Relaxed structures: ZrTiSi2

In ZrTiSi2, every Zr atom was replaced by Nb, Hf or Ta. Each began in the structure of ZrTiSi2, and the atoms and the lattice relaxed within its symmetry.

ZrTiSi2 (Amm2), relaxed in PBEsol (our DFT code):
{"group": "Amm2", "cell": {"a": 3.663, "b": 3.626, "c": 9.627}, "sites": [["Si", "2a", 0, 0, 0.7275], ["Si", "2b", 0.5, 0, 0.5662], ["Ti", "2b", 0.5, 0, 0.2896], ["Zr", "2a", 0, 0, 0]]}

ZrTiSi2 (Amm2), relaxed in SG4 (VASP):
{"group": "Amm2", "cell": {"a": 3.663, "b": 3.625, "c": 9.63}, "sites": [["Si", "2a", 0, 0, 0.7271], ["Si", "2b", 0.5, 0, 0.5665], ["Ti", "2b", 0.5, 0, 0.2897], ["Zr", "2a", 0, 0, 0.9999]]}

ZrTiSi2 (Amm2), relaxed in rev-vdW-DF2 (VASP):
{"group": "Amm2", "cell": {"a": 3.678, "b": 3.659, "c": 9.68}, "sites": [["Si", "2a", 0, 0, 0.7278], ["Si", "2b", 0.5, 0, 0.5656], ["Ti", "2b", 0.5, 0, 0.2897], ["Zr", "2a", 0, 0, 0]]}

ZrTiSi2 (Amm2), relaxed in r2SCAN+SOC (our DFT code):
{"group": "Amm2", "cell": {"a": 3.681, "b": 3.659, "c": 9.683}, "sites": [["Si", "2a", 0, 0, 0.7268], ["Si", "2b", 0.5, 0, 0.5672], ["Ti", "2b", 0.5, 0, 0.2893], ["Zr", "2a", 0, 0, 0.9999]]}

ZrTiSi2 (Amm2), relaxed in HSE06 (our DFT code):
{"group": "Amm2", "cell": {"a": 3.668, "b": 3.64, "c": 9.649}, "sites": [["Si", "2a", 0, 0, 0.7272], ["Si", "2b", 0.5, 0, 0.5671], ["Ti", "2b", 0.5, 0, 0.2894], ["Zr", "2a", 0, 0, 0.9996]]}

ZrTiSi2 (Amm2), relaxed in optB88-vdW (CP2K):
{"group": "Amm2", "cell": {"a": 3.69, "b": 3.694, "c": 9.727}, "sites": [["Si", "2a", 0, 0, 0.2718], ["Si", "2b", 0.5, 0, 0.4347], ["Ti", "2b", 0.5, 0, 0.7104], ["Zr", "2a", 0, 0, 0.9999]]}

NbTiSi2 (Amm2), relaxed in PBEsol (our DFT code):
{"group": "Amm2", "cell": {"a": 3.649, "b": 3.464, "c": 9.37}, "sites": [["Nb", "2a", 0, 0, 0.001], ["Si", "2a", 0, 0, 0.7274], ["Si", "2b", 0.5, 0, 0.5657], ["Ti", "2b", 0.5, 0, 0.2892]]}

NbTiSi2 (Amm2), relaxed in SG4 (VASP):
{"group": "Amm2", "cell": {"a": 3.65, "b": 3.458, "c": 9.367}, "sites": [["Nb", "2a", 0, 0, 0.0008], ["Si", "2a", 0, 0, 0.727], ["Si", "2b", 0.5, 0, 0.5659], ["Ti", "2b", 0.5, 0, 0.2894]]}

NbTiSi2 (Amm2), relaxed in rev-vdW-DF2 (VASP):
{"group": "Amm2", "cell": {"a": 3.661, "b": 3.503, "c": 9.428}, "sites": [["Nb", "2a", 0, 0, 0.0009], ["Si", "2a", 0, 0, 0.728], ["Si", "2b", 0.5, 0, 0.5653], ["Ti", "2b", 0.5, 0, 0.289]]}

NbTiSi2 (Amm2), relaxed in r2SCAN+SOC (our DFT code):
{"group": "Amm2", "cell": {"a": 3.663, "b": 3.492, "c": 9.399}, "sites": [["Nb", "2a", 0, 0, 0.0012], ["Si", "2a", 0, 0, 0.7268], ["Si", "2b", 0.5, 0, 0.5664], ["Ti", "2b", 0.5, 0, 0.2888]]}

NbTiSi2 (Amm2), relaxed in HSE06 (our DFT code):
{"group": "Amm2", "cell": {"a": 3.656, "b": 3.468, "c": 9.371}, "sites": [["Nb", "2a", 0, 0, 0.0007], ["Si", "2a", 0, 0, 0.7272], ["Si", "2b", 0.5, 0, 0.5661], ["Ti", "2b", 0.5, 0, 0.2892]]}

NbTiSi2 (Amm2), relaxed in optB88-vdW (CP2K):
{"group": "Amm2", "cell": {"a": 3.663, "b": 3.541, "c": 9.46}, "sites": [["Nb", "2a", 0, 0, 0.0012], ["Si", "2a", 0, 0, 0.7285], ["Si", "2b", 0.5, 0, 0.5647], ["Ti", "2b", 0.5, 0, 0.2888]]}

HfTiSi2 (Amm2), relaxed in r2SCAN (our DFT code):
{"group": "Amm2", "cell": {"a": 3.658, "b": 3.624, "c": 9.6}, "sites": [["Hf", "2a", 0, 0, 0.9998], ["Si", "2a", 0, 0, 0.7272], ["Si", "2b", 0.5, 0, 0.5661], ["Ti", "2b", 0.5, 0, 0.29]]}

HfTiSi2 (Amm2), relaxed in PBEsol (our DFT code):
{"group": "Amm2", "cell": {"a": 3.646, "b": 3.595, "c": 9.56}, "sites": [["Hf", "2a", 0, 0, 0.9998], ["Si", "2a", 0, 0, 0.7277], ["Si", "2b", 0.5, 0, 0.5654], ["Ti", "2b", 0.5, 0, 0.2902]]}

HfTiSi2 (Amm2), relaxed in SG4 (VASP):
{"group": "Amm2", "cell": {"a": 3.647, "b": 3.595, "c": 9.567}, "sites": [["Hf", "2a", 0, 0, 0.9996], ["Si", "2a", 0, 0, 0.7273], ["Si", "2b", 0.5, 0, 0.566], ["Ti", "2b", 0.5, 0, 0.2904]]}

HfTiSi2 (Amm2), relaxed in rev-vdW-DF2 (VASP):
{"group": "Amm2", "cell": {"a": 3.66, "b": 3.627, "c": 9.613}, "sites": [["Hf", "2a", 0, 0, 0.9997], ["Si", "2a", 0, 0, 0.728], ["Si", "2b", 0.5, 0, 0.565], ["Ti", "2b", 0.5, 0, 0.2904]]}

HfTiSi2 (Amm2), relaxed in r2SCAN+SOC (our DFT code):
{"group": "Amm2", "cell": {"a": 3.659, "b": 3.62, "c": 9.599}, "sites": [["Hf", "2a", 0, 0, 0.9998], ["Si", "2a", 0, 0, 0.7272], ["Si", "2b", 0.5, 0, 0.5662], ["Ti", "2b", 0.5, 0, 0.29]]}

HfTiSi2 (Amm2), relaxed in HSE06 (our DFT code):
{"group": "Amm2", "cell": {"a": 3.656, "b": 3.615, "c": 9.592}, "sites": [["Hf", "2a", 0, 0, 0.9992], ["Si", "2a", 0, 0, 0.7273], ["Si", "2b", 0.5, 0, 0.5666], ["Ti", "2b", 0.5, 0, 0.2901]]}

HfTiSi2 (Amm2), relaxed in optB88-vdW (CP2K):
{"group": "Amm2", "cell": {"a": 3.668, "b": 3.659, "c": 9.648}, "sites": [["Hf", "2a", 0, 0, 0.9999], ["Si", "2a", 0, 0, 0.7284], ["Si", "2b", 0.5, 0, 0.5645], ["Ti", "2b", 0.5, 0, 0.2904]]}

TaTiSi2 (Amm2), relaxed in PBEsol (our DFT code):
{"group": "Amm2", "cell": {"a": 3.664, "b": 3.444, "c": 9.323}, "sites": [["Si", "2a", 0, 0, 0.7269], ["Si", "2b", 0.5, 0, 0.5659], ["Ta", "2a", 0, 0, 0.0004], ["Ti", "2b", 0.5, 0, 0.2899]]}

TaTiSi2 (Amm2), relaxed in SG4 (VASP):
{"group": "Amm2", "cell": {"a": 3.667, "b": 3.442, "c": 9.327}, "sites": [["Si", "2a", 0, 0, 0.7266], ["Si", "2b", 0.5, 0, 0.5663], ["Ta", "2a", 0, 0, 0.0002], ["Ti", "2b", 0.5, 0, 0.2901]]}

TaTiSi2 (Amm2), relaxed in rev-vdW-DF2 (VASP):
{"group": "Amm2", "cell": {"a": 3.676, "b": 3.477, "c": 9.37}, "sites": [["Si", "2a", 0, 0, 0.7275], ["Si", "2b", 0.5, 0, 0.5654], ["Ta", "2a", 0, 0, 0.0005], ["Ti", "2b", 0.5, 0, 0.2898]]}

TaTiSi2 (Amm2), relaxed in r2SCAN+SOC (our DFT code):
{"group": "Amm2", "cell": {"a": 3.676, "b": 3.467, "c": 9.336}, "sites": [["Si", "2a", 0, 0, 0.7266], ["Si", "2b", 0.5, 0, 0.5663], ["Ta", "2a", 0, 0, 0.0008], ["Ti", "2b", 0.5, 0, 0.2895]]}

TaTiSi2 (Amm2), relaxed in HSE06 (our DFT code):
{"group": "Amm2", "cell": {"a": 3.681, "b": 3.448, "c": 9.323}, "sites": [["Si", "2a", 0, 0, 0.7266], ["Si", "2b", 0.5, 0, 0.5666], ["Ta", "2a", 0, 0, 0.9999], ["Ti", "2b", 0.5, 0, 0.2901]]}

TaTiSi2 (Amm2), relaxed in optB88-vdW (CP2K):
{"group": "Amm2", "cell": {"a": 3.677, "b": 3.51, "c": 9.391}, "sites": [["Si", "2a", 0, 0, 0.728], ["Si", "2b", 0.5, 0, 0.5647], ["Ta", "2a", 0, 0, 0.0009], ["Ti", "2b", 0.5, 0, 0.2897]]}

TaTiSi2 (Amm2), held on the lattice of ZrTiSi2, relaxed in r2SCAN (our DFT code):
{"group": "Amm2", "cell": {"a": 3.679, "b": 3.662, "c": 9.68}, "sites": [["Si", "2a", 0, 0, 0.7289], ["Si", "2b", 0.5, 0, 0.564], ["Ta", "2a", 0, 0, 0.0027], ["Ti", "2b", 0.5, 0, 0.2877]]}

TaTiSi2 (Amm2), held on the lattice of ZrTiSi2, relaxed in PBEsol (our DFT code):
{"group": "Amm2", "cell": {"a": 3.663, "b": 3.626, "c": 9.627}, "sites": [["Si", "2a", 0, 0, 0.7293], ["Si", "2b", 0.5, 0, 0.5634], ["Ta", "2a", 0, 0, 0.0025], ["Ti", "2b", 0.5, 0, 0.288]]}

TaTiSi2 (Amm2), held on the lattice of ZrTiSi2, relaxed in SG4 (VASP):
{"group": "Amm2", "cell": {"a": 3.663, "b": 3.625, "c": 9.631}, "sites": [["Si", "2a", 0, 0, 0.7288], ["Si", "2b", 0.5, 0, 0.5639], ["Ta", "2a", 0, 0, 0.0022], ["Ti", "2b", 0.5, 0, 0.2883]]}

TaTiSi2 (Amm2), held on the lattice of ZrTiSi2, relaxed in rev-vdW-DF2 (VASP):
{"group": "Amm2", "cell": {"a": 3.678, "b": 3.659, "c": 9.68}, "sites": [["Si", "2a", 0, 0, 0.7301], ["Si", "2b", 0.5, 0, 0.5626], ["Ta", "2a", 0, 0, 0.0025], ["Ti", "2b", 0.5, 0, 0.288]]}

TaTiSi2 (Amm2), held on the lattice of ZrTiSi2, relaxed in r2SCAN+SOC (our DFT code):
{"group": "Amm2", "cell": {"a": 3.681, "b": 3.659, "c": 9.683}, "sites": [["Si", "2a", 0, 0, 0.729], ["Si", "2b", 0.5, 0, 0.5638], ["Ta", "2a", 0, 0, 0.0027], ["Ti", "2b", 0.5, 0, 0.2876]]}

TaTiSi2 (Amm2), held on the lattice of ZrTiSi2, relaxed in HSE06 (our DFT code):
{"group": "Amm2", "cell": {"a": 3.668, "b": 3.64, "c": 9.649}, "sites": [["Si", "2a", 0, 0, 0.7294], ["Si", "2b", 0.5, 0, 0.5639], ["Ta", "2a", 0, 0, 0.002], ["Ti", "2b", 0.5, 0, 0.288]]}

TaTiSi2 (Amm2), held on the lattice of ZrTiSi2, relaxed in optB88-vdW (CP2K):
{"group": "Amm2", "cell": {"a": 3.69, "b": 3.694, "c": 9.727}, "sites": [["Si", "2a", 0, 0, 0.2691], ["Si", "2b", 0.5, 0, 0.4384], ["Ta", "2a", 0, 0, 0.9973], ["Ti", "2b", 0.5, 0, 0.712]]}
